Relaxed structures: HfTiSnO6

Hydrostatic pressure was applied to HfTiSnO6. The atoms and the lattice relaxed at each pressure.

HfTiSnO6 (P312), relaxed in r2SCAN:
{"group": "P312", "cell": {"a": 5.166, "c": 4.457}, "sites": [["Hf", "1c", "1/3", "2/3", 0], ["O", "6l", 0.3445, 0.0149, 0.2393], ["Sn", "1b", 0, 0, 0.5], ["Ti", "1e", "2/3", "1/3", 0]]}

HfTiSnO6 (P312), at 1.5 GPa, relaxed in r2SCAN:
{"group": "P312", "cell": {"a": 5.158, "c": 4.441}, "sites": [["Hf", "1c", "1/3", "2/3", 0], ["O", "6l", 0.3446, 0.015, 0.2398], ["Sn", "1b", 0, 0, 0.5], ["Ti", "1e", "2/3", "1/3", 0]]}

HfTiSnO6 (P312), at 1.5 GPa, relaxed in PBEsol:
{"group": "P312", "cell": {"a": 5.153, "c": 4.436}, "sites": [["Hf", "1c", "1/3", "2/3", 0], ["O", "6l", 0.346, 0.0153, 0.2398], ["Sn", "1b", 0, 0, 0.5], ["Ti", "1e", "2/3", "1/3", 0]]}

HfTiSnO6 (P312), at 3 GPa, relaxed in r2SCAN:
{"group": "P312", "cell": {"a": 5.149, "c": 4.425}, "sites": [["Hf", "1c", "1/3", "2/3", 0], ["O", "6l", 0.3448, 0.0151, 0.2403], ["Sn", "1b", 0, 0, 0.5], ["Ti", "1e", "2/3", "1/3", 0]]}

HfTiSnO6 (P312), at 3 GPa, relaxed in PBEsol:
{"group": "P312", "cell": {"a": 5.144, "c": 4.419}, "sites": [["Hf", "1c", "1/3", "2/3", 0], ["O", "6l", 0.3461, 0.0154, 0.2404], ["Sn", "1b", 0, 0, 0.5], ["Ti", "1e", "2/3", "1/3", 0]]}

HfTiSnO6 (P312), at 4.5 GPa, relaxed in r2SCAN:
{"group": "P312", "cell": {"a": 5.141, "c": 4.41}, "sites": [["Hf", "1c", "1/3", "2/3", 0], ["O", "6l", 0.3449, 0.0151, 0.2408], ["Sn", "1b", 0, 0, 0.5], ["Ti", "1e", "2/3", "1/3", 0]]}

HfTiSnO6 (P312), at 4.5 GPa, relaxed in PBEsol:
{"group": "P312", "cell": {"a": 5.136, "c": 4.403}, "sites": [["Hf", "1c", "1/3", "2/3", 0], ["O", "6l", 0.3463, 0.0154, 0.2409], ["Sn", "1b", 0, 0, 0.5], ["Ti", "1e", "2/3", "1/3", 0]]}
